Crystal record: In6P5Sb (C222)

This crystal was derived from In6P5As (C222; itself made from InP by substitution) by replacing As by Sb.

Our DFT code relaxed the cell in r2SCAN, with our DFT code's soft PAW datasets, plane waves to 500 eV, Gaussian smearing of 0.02 eV. That geometry also served for the hybrid HSE06 (our DFT code).

Computing times, on virtual CPUs of a shared AMD EPYC server
Method | k-points | One run
r2SCAN (our DFT code) | 5×5×5 | 2.5 min on 1 CPU
HSE06 (our DFT code) | 3×3×3 | 43 s on 2 CPUs
HISS (our DFT code) | 3×3×3 | 70 s on 2 CPUs
One run is the wall time to compute the 12-atom cell from scratch, at fixed geometry with those k-points, plus any analysis of its bands, orbitals and charges, which differs between methods.

Spin-orbit coupling is left out of the properties listed below, though the crystal holds Sb. The formation energy's elemental references include orthorhombic P. For the thermal conductivity, force constants were fitted to randomly displaced supercells, with k-meshes of their own, for the phonons' Boltzmann equation with three-phonon, four-phonon and isotope scattering. The crystal is perfect, ordered and at its 0 K volume, and conduction and scattering by electrons are left out. With r2SCAN or PBEsol, half of about 90 measured crystals came within a fifth and nine in ten within a factor of 2, not counting the softest and most anharmonic, for which no value is given. A random alloy can conduct several times less than an ordered one, and tens of times less if its masses differ widely. A learned potential lacks long-range dipole forces, and is typically 10 to 25% from DFT.

data_In6P5Sb
_symmetry_space_group_name_H-M 'C222'
_symmetry_Int_Tables_number 21
_cell_length_a 6.017
_cell_length_b 18.013
_cell_length_c 6.016
_cell_angle_alpha 90
_cell_angle_beta 90
_cell_angle_gamma 90
loop_
_atom_site_label
_atom_site_fract_x
_atom_site_fract_y
_atom_site_fract_z
P1 0 0.168 0.5
P2 0 0.329 0
P3 0 0 0
Sb1 0 0.5 0.5
In1 0.2626 0.5889 0.2342
In2 0.25 0.25 0.2578

Band gap (eV): r2SCAN gives 0.64, HSE06 gives 0.94
Formation energy (eV/atom): r2SCAN gives −0.328
Volume per atom (Å³): r2SCAN gives 27.17
Mean lattice thermal conductivity at 300 K (W/(m K)): r2SCAN gives 20.0

In r2SCAN the gap is direct; the valence edge is mainly P p and Sb p; the conduction edge is mainly In s and P s. vdW-DF2 typically makes a semiconductor's gap 1.0 eV too narrow. VdW-DF2 in the program VASP disagrees on the band gap, giving 0.03 eV. PBEsol in our DFT code disagrees on the band gap, giving 0.21 eV.

The measured band gap is 1.03 eV at 10 K (quoted by Talwar et al., 2023; on samples of about this composition whose sites are disordered), while HSE06 gives 0.94 eV.

At 0 K, r2SCAN finds no imaginary vibration at the zone centre.